Relaxed structures: Mn2Ir9Rh

In Mn2Ir9Rh, one Rh atom in 4 was replaced by Zn or Au. All runs used one cell of 48 atoms, in which the atoms and the lattice relaxed.

Mn2Ir9Rh (P4/mmm), spin-polarized, relaxed in r2SCAN:
{"group": "P4/mmm", "cell": {"a": 3.818, "c": 11.502}, "sites": [["Ir", "1c", 0.5, 0.5, 0], ["Ir", "2e", 0, 0.5, 0.5], ["Ir", "2h", 0.5, 0.5, 0.3335], ["Ir", "4i", 0, 0.5, 0.1674], ["Mn", "2g", 0, 0, 0.3347], ["Rh", "1a", 0, 0, 0]]}

Mn2Ir9Rh (P4/mmm), spin-polarized, relaxed in PBEsol:
{"group": "P4/mmm", "cell": {"a": 3.786, "c": 11.35}, "sites": [["Ir", "1c", 0.5, 0.5, 0], ["Ir", "2e", 0, 0.5, 0.5], ["Ir", "2h", 0.5, 0.5, 0.3345], ["Ir", "4i", 0, 0.5, 0.1706], ["Mn", "2g", 0, 0, 0.3338], ["Rh", "1a", 0, 0, 0]]}

Zn substituting for Rh in Mn2Ir9Rh (P4/mmm), 1 in 4, spin-polarized, relaxed in r2SCAN:
{"group": "I4/mmm", "cell": {"a": 7.639, "c": 22.979}, "sites": [["Ir", "8h", 0.2493, 0.2493, 0.5], ["Ir", "16m", 0.25, 0.25, 0.1668], ["Ir", "16n", 0, 0.2497, 0.4161], ["Ir", "16n", 0, 0.2499, 0.2497], ["Ir", "16n", 0, 0.2524, 0.0838], ["Mn", "4e", 0, 0, 0.1667], ["Mn", "4e", 0, 0, 0.3323], ["Mn", "8g", 0, 0.5, 0.1675], ["Rh", "2b", 0, 0, 0.5], ["Rh", "4c", 0, 0.5, 0], ["Zn", "2a", 0, 0, 0]]}

Zn substituting for Rh in Mn2Ir9Rh (P4/mmm), 1 in 4, spin-polarized, relaxed in PBEsol:
{"group": "I4/mmm", "cell": {"a": 7.571, "c": 22.698}, "sites": [["Ir", "8h", 0.2489, 0.2489, 0.5], ["Ir", "16m", 0.2496, 0.2496, 0.3327], ["Ir", "16n", 0, 0.2501, 0.4146], ["Ir", "16n", 0, 0.2502, 0.2497], ["Ir", "16n", 0, 0.2516, 0.0859], ["Mn", "4e", 0, 0, 0.1662], ["Mn", "4e", 0, 0, 0.3332], ["Mn", "8g", 0, 0.5, 0.1669], ["Rh", "2b", 0, 0, 0.5], ["Rh", "4c", 0, 0.5, 0], ["Zn", "2a", 0, 0, 0]]}

Au substituting for Rh in Mn2Ir9Rh (P4/mmm), 1 in 4, spin-polarized, relaxed in r2SCAN:
{"group": "I4/mmm", "cell": {"a": 7.654, "c": 23.006}, "sites": [["Au", "2a", 0, 0, 0], ["Ir", "8h", 0.2467, 0.2467, 0.5], ["Ir", "16m", 0.2487, 0.2487, 0.3329], ["Ir", "16n", 0, 0.2497, 0.4162], ["Ir", "16n", 0, 0.2502, 0.2495], ["Ir", "16n", 0, 0.2548, 0.0856], ["Mn", "4e", 0, 0, 0.1668], ["Mn", "4e", 0, 0, 0.3322], ["Mn", "8g", 0, 0.5, 0.1671], ["Rh", "2b", 0, 0, 0.5], ["Rh", "4c", 0, 0.5, 0]]}

Au substituting for Rh in Mn2Ir9Rh (P4/mmm), 1 in 4, spin-polarized, relaxed in PBEsol:
{"group": "I4/mmm", "cell": {"a": 7.584, "c": 22.732}, "sites": [["Au", "2a", 0, 0, 0], ["Ir", "8h", 0.2467, 0.2467, 0.5], ["Ir", "16m", 0.2492, 0.2492, 0.3324], ["Ir", "16n", 0, 0.2498, 0.4145], ["Ir", "16n", 0, 0.2501, 0.2498], ["Ir", "16n", 0, 0.2539, 0.0871], ["Mn", "4e", 0, 0, 0.1667], ["Mn", "4e", 0, 0, 0.3329], ["Mn", "8g", 0, 0.5, 0.1665], ["Rh", "2b", 0, 0, 0.5], ["Rh", "4c", 0, 0.5, 0]]}
